Relaxed structures: MgCd3Zn2O6

Biaxial strain was applied to MgCd3Zn2O6 in the (001) plane. Positive strain is tensile. Indices refer to the conventional cell of the ordered crystal (Cm). The atoms and the rest of the lattice relaxed, so that the only stress is the imposed one.

MgCd3Zn2O6 (Cm), relaxed in PBE (GPAW):
{"group": "Cm", "cell": {"a": 18.372, "b": 3.442, "c": 5.448, "beta": 90.08}, "sites": [["Cd", "2a", 0.053, 0.5, 0.4893], ["Cd", "2a", 0.1209, 0, 0.9956], ["Cd", "2a", 0.4381, 0, 0.9939], ["Mg", "2a", 0.2301, 0, 0.4962], ["O", "2a", 0.0531, 0.5, 0.9004], ["O", "2a", 0.1247, 0, 0.406], ["O", "2a", 0.2341, 0, 0.8673], ["O", "2a", 0.2769, 0.5, 0.3716], ["O", "2a", 0.3769, 0.5, 0.86], ["O", "2a", 0.4337, 0, 0.4065], ["Zn", "2a", 0.2778, 0.5, 0.0002], ["Zn", "2a", 0.3808, 0.5, 0.495]]}

MgCd3Zn2O6 (Cm), -0.8% biaxial strain in the (001) plane, relaxed in PBE (GPAW):
{"group": "Cm", "cell": {"a": 18.226, "b": 3.414, "c": 5.504, "beta": 90.09}, "sites": [["Cd", "2a", 0.062, 0.5, 0.0025], ["Cd", "2a", 0.379, 0.5, 0.0003], ["Cd", "2a", 0.4471, 0, 0.5068], ["Mg", "2a", 0.2698, 0.5, 0.5029], ["O", "2a", 0.0663, 0.5, 0.5957], ["O", "2a", 0.1231, 0, 0.1427], ["O", "2a", 0.2231, 0, 0.6312], ["O", "2a", 0.266, 0.5, 0.1356], ["O", "2a", 0.3753, 0.5, 0.5961], ["O", "2a", 0.4469, 0, 0.102], ["Zn", "2a", 0.1192, 0, 0.5034], ["Zn", "2a", 0.2223, 0, 0.999]]}

MgCd3Zn2O6 (Cm), +0.8% biaxial strain in the (001) plane, relaxed in PBE (GPAW):
{"group": "Cm", "cell": {"a": 18.519, "b": 3.469, "c": 5.388, "beta": 90.07}, "sites": [["Cd", "2a", 0.0618, 0.5, 0.01], ["Cd", "2a", 0.3792, 0.5, 0.0088], ["Cd", "2a", 0.4469, 0, 0.5149], ["Mg", "2a", 0.2699, 0.5, 0.505], ["O", "2a", 0.0663, 0.5, 0.5912], ["O", "2a", 0.1231, 0, 0.1371], ["O", "2a", 0.2231, 0, 0.6256], ["O", "2a", 0.2659, 0.5, 0.1298], ["O", "2a", 0.3753, 0.5, 0.5916], ["O", "2a", 0.4469, 0, 0.0967], ["Zn", "2a", 0.1193, 0, 0.5067], ["Zn", "2a", 0.2222, 0, 0.0009]]}

MgCd3Zn2O6 (Cm), +1.6% biaxial strain in the (001) plane, relaxed in PBE (GPAW):
{"group": "Cm", "cell": {"a": 18.666, "b": 3.497, "c": 5.322, "beta": 90.05}, "sites": [["Cd", "2a", 0.0618, 0.5, 0.0143], ["Cd", "2a", 0.3793, 0.5, 0.0137], ["Cd", "2a", 0.4468, 0, 0.5193], ["Mg", "2a", 0.27, 0.5, 0.5065], ["O", "2a", 0.0663, 0.5, 0.5885], ["O", "2a", 0.1231, 0, 0.1339], ["O", "2a", 0.2231, 0, 0.6226], ["O", "2a", 0.2658, 0.5, 0.1266], ["O", "2a", 0.3754, 0.5, 0.5887], ["O", "2a", 0.4468, 0, 0.0931], ["Zn", "2a", 0.1193, 0, 0.5087], ["Zn", "2a", 0.2222, 0, 0.0022]]}

MgCd3Zn2O6 (Cm), +1.6% biaxial strain in the (001) plane, other dimensions held, relaxed in PBE (GPAW):
{"group": "Cm", "cell": {"a": 18.666, "b": 3.497, "c": 5.448, "beta": 90.08}, "sites": [["Cd", "2a", 0.0619, 0.5, 0.0091], ["Cd", "2a", 0.3796, 0.5, 0.0076], ["Cd", "2a", 0.4467, 0, 0.5127], ["Mg", "2a", 0.2701, 0.5, 0.5047], ["O", "2a", 0.0662, 0.5, 0.5925], ["O", "2a", 0.123, 0, 0.1375], ["O", "2a", 0.2229, 0, 0.6264], ["O", "2a", 0.2662, 0.5, 0.1299], ["O", "2a", 0.3755, 0.5, 0.5932], ["O", "2a", 0.4468, 0, 0.098], ["Zn", "2a", 0.1192, 0, 0.5055], ["Zn", "2a", 0.2219, 0, 0.001]]}
